Relaxed structures: Pt2NiGe2

A uniaxial stress strained Pt2NiGe2 along [100]. Positive strain is tensile. Indices refer to the conventional cell of the ordered crystal (Amm2). The atoms and the rest of the lattice relaxed, so that the only stress is the imposed one.

Pt2NiGe2 (Amm2), -0.5% uniaxial strain along [100], relaxed in PBE (VASP):
{"group": "Amm2", "cell": {"a": 7.464, "b": 3.487, "c": 11.963}, "sites": [["Ge", "2a", 0, 0, 0.2565], ["Ge", "2b", 0.5, 0, 0.7595], ["Ge", "4c", 0.2471, 0, 0.4913], ["Ni", "4c", 0.1896, 0, 0.8391], ["Pt", "2a", 0, 0, 0.0266], ["Pt", "2b", 0.5, 0, 0.9664], ["Pt", "4c", 0.3035, 0, 0.1652]]}

Pt2NiGe2 (Amm2), +0.5% uniaxial strain along [100], relaxed in PBE (VASP):
{"group": "Amm2", "cell": {"a": 7.539, "b": 3.457, "c": 11.943}, "sites": [["Ge", "2a", 0, 0, 0.256], ["Ge", "2b", 0.5, 0, 0.7594], ["Ge", "4c", 0.2473, 0, 0.4915], ["Ni", "4c", 0.1904, 0, 0.8393], ["Pt", "2a", 0, 0, 0.0269], ["Pt", "2b", 0.5, 0, 0.9662], ["Pt", "4c", 0.3027, 0, 0.165]]}

Pt2NiGe2 (Amm2), +1% uniaxial strain along [100], relaxed in PBE (VASP):
{"group": "Amm2", "cell": {"a": 7.577, "b": 3.442, "c": 11.932}, "sites": [["Ge", "2a", 0, 0, 0.2558], ["Ge", "2b", 0.5, 0, 0.7593], ["Ge", "4c", 0.2473, 0, 0.4916], ["Ni", "4c", 0.1909, 0, 0.8394], ["Pt", "2a", 0, 0, 0.027], ["Pt", "2b", 0.5, 0, 0.9661], ["Pt", "4c", 0.3022, 0, 0.165]]}

Pt2NiGe2 (Amm2), +1% uniaxial strain along [100], other dimensions held, relaxed in PBE (VASP):
{"group": "Amm2", "cell": {"a": 7.577, "b": 3.472, "c": 11.953}, "sites": [["Ge", "2a", 0, 0, 0.2558], ["Ge", "2b", 0.5, 0, 0.7591], ["Ge", "4c", 0.2473, 0, 0.4917], ["Ni", "4c", 0.1903, 0, 0.8393], ["Pt", "2a", 0, 0, 0.0268], ["Pt", "2b", 0.5, 0, 0.9661], ["Pt", "4c", 0.3027, 0, 0.1651]]}
